Relaxed structures: Sb6S2Se4Te3

One point defect at a time was put into Sb6S2Se4Te3: S vacancy (site 1 of 2); Se vacancy (site 1 of 4); Sb-on-Se antisite (site 1 of 4). The perfect cell has 30 atoms. Its lattice was held, and the atoms relaxed.

Sb6S2Se4Te3 (P1), relaxed in r2SCAN+D3(BJ) (VASP):
30
Lattice="0 -8.1534 0 9.923 -2.0384 0.0552 1.2709 2.0384 10.49" pbc="T T T"
S 9.757 -6.114 0.057
S 9.757 -2.038 0.057
Se 3.568 -6.115 0.666
Se 3.568 -2.039 0.666
Sb 8.23 -8.155 1.322
Sb 8.23 -4.079 1.322
Sb 2.233 -8.154 2.015
Sb 2.233 -4.077 2.015
Se 6.86 -6.115 2.762
Se 6.86 -2.038 2.762
Te 10.335 -8.153 3.53
Te 10.335 -4.076 3.53
Te 4.08 -4.076 4.286
Te 4.08 0 4.286
Sb 8.478 -6.115 4.966
Sb 8.478 -2.038 4.966
Sb 2.45 -6.116 5.731
Sb 2.45 -2.039 5.731
Se 7.181 -8.152 6.356
Se 7.181 -4.075 6.356
S 0.871 -4.076 7.04
S 0.871 0.001 7.04
Te 4.499 -6.117 7.887
Te 4.499 -2.04 7.887
Sb 9.163 -8.152 8.409
Sb 9.163 -4.075 8.409
Sb 2.839 -4.079 9.182
Sb 2.839 -0.002 9.182
Se 7.736 -6.113 9.664
Se 7.736 -2.036 9.664

Sb6S2Se4Te3 (P1), relaxed in rev-vdW-DF2 (VASP):
30
Lattice="0 -8.2213 0 9.7359 -2.0553 0.0749 1.2671 2.0553 10.6097" pbc="T T T"
S 9.648 -6.166 0.1
S 9.648 -2.055 0.1
Se 3.545 -6.167 0.64
Se 3.545 -2.056 0.64
Sb 8.024 -8.222 1.371
Sb 8.024 -4.111 1.371
Sb 2.191 -8.222 2.01
Sb 2.191 -4.112 2.01
Se 6.66 -6.165 2.789
Se 6.66 -2.054 2.789
Te 10.146 -8.221 3.598
Te 10.146 -4.111 3.598
Te 4.104 -4.111 4.33
Te 4.104 0 4.33
Sb 8.35 -6.166 5.089
Sb 8.35 -2.055 5.089
Sb 2.486 -6.166 5.788
Sb 2.486 -2.056 5.788
Se 7.003 -8.22 6.481
Se 7.003 -4.11 6.481
S 10.523 -6.164 7.146
S 10.523 -2.054 7.146
Te 4.516 -6.169 7.976
Te 4.516 -2.058 7.976
Sb 8.968 -8.22 8.53
Sb 8.968 -4.11 8.53
Sb 2.813 -4.112 9.283
Sb 2.813 -0.002 9.283
Se 7.516 -6.163 9.813
Se 7.516 -2.053 9.813

A neutral S vacancy (site 1 of 2) in Sb6S2Se4Te3 (P1), 30-atom cell, relaxed in r2SCAN+D3(BJ) (VASP):
29
Lattice="0 -8.1534 0 9.923 -2.0384 0.0552 1.2709 2.0384 10.49" pbc="T T T"
S 0.106 -4.038 0.112
Se 3.451 -6.107 0.603
Se 3.544 -2.092 0.64
Sb 8.093 -8.206 1.294
Sb 8.098 -4.05 1.312
Sb 2.06 -0.082 1.619
Sb 1.942 -4.13 1.992
Se 6.853 -6.138 2.446
Se 6.737 -2.034 2.58
Te 10.32 -8.232 3.54
Te 10.276 -4.045 3.544
Te 4.186 -4.134 4.219
Te 4.328 -0.005 4.335
Sb 8.795 -6.142 5.138
Sb 8.628 -2.06 5.231
Sb 2.705 -6.177 5.627
Sb 2.744 -2.026 5.594
Se 7.271 -4.106 6.501
Se 7.344 -8.152 6.656
S 10.523 -6.155 6.971
S 10.462 -2.029 6.983
Te 4.545 -6.062 7.918
Te 4.432 -1.98 7.884
Sb 9.079 -4.095 8.451
Sb 9.164 -0.035 8.518
Sb 2.907 -3.987 9.18
Sb 2.825 0.339 9.476
Se 7.621 -6.116 9.689
Se 7.621 -2.071 9.675

A neutral S vacancy (site 1 of 2) in Sb6S2Se4Te3 (P1), 30-atom cell, relaxed in rev-vdW-DF2 (VASP):
29
Lattice="0 -8.2213 0 9.7359 -2.0553 0.0749 1.2671 2.0553 10.6097" pbc="T T T"
S 9.669 -6.148 0.124
Se 3.569 -6.148 0.637
Se 3.559 -2.07 0.635
Sb 7.975 -4.103 1.327
Sb 7.964 -8.211 1.361
Sb 2.082 -8.218 1.728
Sb 2.135 -4.11 2.044
Se 6.668 -6.153 2.597
Se 6.624 -2.041 2.778
Te 0.428 -6.196 3.495
Te 10.136 -4.079 3.56
Te 4.125 -4.121 4.312
Te 4.183 0.003 4.39
Sb 8.414 -2.069 5.148
Sb 8.53 -6.15 5.204
Sb 2.543 -6.213 5.75
Sb 2.552 -2.018 5.741
Se 7.038 -4.11 6.494
Se 7.102 -8.225 6.646
S 10.383 -6.163 7.084
S 10.45 -2.059 7.088
Te 4.516 -6.159 7.988
Te 4.388 -2.075 8.01
Sb 8.98 -4.101 8.54
Sb 8.969 -8.232 8.59
Sb 2.848 -4.237 9.44
Sb 2.83 0.083 9.405
Se 7.485 -6.155 9.808
Se 7.464 -2.065 9.797

A neutral Se vacancy (site 1 of 4) in Sb6S2Se4Te3 (P1), 30-atom cell, relaxed in r2SCAN+D3(BJ) (VASP):
29
Lattice="0 -8.1534 0 9.923 -2.0384 0.0552 1.2709 2.0384 10.49" pbc="T T T"
S 9.681 -2.05 0.098
Se 3.584 -6.11 0.672
Se 3.573 -2.054 0.65
Sb 7.949 -3.637 0.943
Sb 8.103 -7.992 1.507
Sb 2.155 -4.102 1.96
Sb 2.157 -0.03 2.05
Se 6.799 -1.931 2.581
Se 6.727 -6.169 2.901
Te 10.245 -4.123 3.422
Te 0.432 -6.124 3.538
Te 4.085 -0.09 4.226
Te 4.131 -4.038 4.287
Sb 8.385 -6.204 4.997
Sb 8.668 -2.024 5.164
Sb 2.253 -2.07 5.623
Sb 2.787 -6.137 5.692
Se 7.182 -8.24 6.363
Se 7.258 -4.112 6.471
S 10.584 -2.155 6.921
S 10.596 -5.89 7.158
Te 4.741 -6.169 7.819
Te 4.569 -2.073 7.829
Sb 9.23 -4.198 8.325
Sb 9.031 -0.07 8.779
Sb 2.975 -3.99 9.227
Sb 3.061 -0.046 9.155
Se 7.707 -6.141 9.722
S 1.554 -2.102 10.46

A neutral Se vacancy (site 1 of 4) in Sb6S2Se4Te3 (P1), 30-atom cell, relaxed in rev-vdW-DF2 (VASP):
29
Lattice="0 -8.2213 0 9.7359 -2.0553 0.0749 1.2671 2.0553 10.6097" pbc="T T T"
S 9.572 -2.075 0.119
Se 3.598 -6.152 0.659
Se 3.563 -2.072 0.657
Sb 7.904 -3.817 1.089
Sb 7.992 -8.088 1.455
Sb 2.216 -8.241 2.049
Sb 2.198 -4.124 2.008
Se 6.667 -1.997 2.73
Se 6.595 -6.157 2.824
Te 10.068 -4.132 3.51
Te 0.428 -6.176 3.554
Te 4.098 -4.08 4.314
Te 4.11 -0.052 4.316
Sb 8.239 -6.205 5.051
Sb 8.389 -2.05 5.147
Sb 2.312 -2.058 5.733
Sb 2.627 -6.203 5.757
Se 7 -8.273 6.509
Se 7.029 -4.137 6.488
S 10.525 -2.133 7.116
S 10.433 -5.991 7.237
Te 4.597 -6.186 7.961
Te 4.525 -2.069 7.956
Sb 9.094 -4.219 8.473
Sb 8.887 -0.147 8.835
Sb 2.912 -4.059 9.308
Sb 2.884 -0.034 9.273
Se 7.545 -6.223 9.838
S 1.27 -2.059 10.563

A neutral Sb-on-Se antisite (site 1 of 4) in Sb6S2Se4Te3 (P1), 30-atom cell, relaxed in r2SCAN+D3(BJ) (VASP):
30
Lattice="0 -8.1534 0 9.923 -2.0384 0.0552 1.2709 2.0384 10.49" pbc="T T T"
S 9.739 -6.238 0.059
Se 3.643 -6.123 0.68
Se 3.691 -2.027 0.693
Sb 8.396 -8.147 1.211
Sb 8.088 -4.082 1.471
Sb 2.362 -8.144 1.989
Sb 2.351 -4.09 1.984
Se 6.878 -6.054 2.842
Se 6.884 -2.109 2.859
Te 0.431 -6.116 3.445
Te 0.448 -2.04 3.489
Te 4.107 -4.071 4.289
Te 4.119 -0.002 4.255
Sb 8.51 -6.117 4.959
Sb 8.515 -2.048 4.967
Sb 2.49 -6.11 5.723
Sb 2.428 -2.05 5.73
Se 7.118 -8.147 6.294
Se 7.141 -4.078 6.35
S 1.051 -4.059 7.025
S 1.031 -0.023 7.094
Te 4.495 -6.117 7.88
Te 4.536 -2.039 7.864
Sb 8.973 -8.163 8.403
Sb 8.976 -4.053 8.419
Sb 2.705 -4.084 9.125
Sb 2.86 -0.007 9.102
Se 7.68 -6.118 9.612
Sb 7.34 -2.025 9.809
S 11.002 -8.013 10.5

A neutral Sb-on-Se antisite (site 1 of 4) in Sb6S2Se4Te3 (P1), 30-atom cell, relaxed in rev-vdW-DF2 (VASP):
30
Lattice="0 -8.2213 0 9.7359 -2.0553 0.0749 1.2671 2.0553 10.6097" pbc="T T T"
S 9.638 -6.237 0.096
Se 3.581 -6.177 0.631
Se 3.607 -2.044 0.645
Sb 8.13 -8.215 1.311
Sb 7.937 -4.11 1.469
Sb 2.27 -8.208 2.011
Sb 2.254 -4.128 1.998
Se 6.695 -6.143 2.843
Se 6.7 -2.081 2.854
Te 0.437 -6.168 3.498
Te 0.439 -2.056 3.522
Te 4.101 -4.107 4.323
Te 4.107 -0.003 4.293
Sb 8.377 -6.174 5.084
Sb 8.38 -2.054 5.102
Sb 2.475 -6.154 5.802
Sb 2.427 -2.077 5.779
Se 6.982 -8.212 6.437
Se 7.001 -4.12 6.461
S 0.947 -4.103 7.036
S 0.871 -0.007 7.101
Te 4.533 -2.053 7.949
Te 4.514 -6.167 7.965
Sb 8.874 -8.236 8.545
Sb 8.876 -4.088 8.552
Sb 2.739 -4.12 9.263
Sb 2.838 0.005 9.256
Se 7.506 -6.168 9.786
Sb 7.174 -2.047 9.91
S 10.897 -8.142 10.672
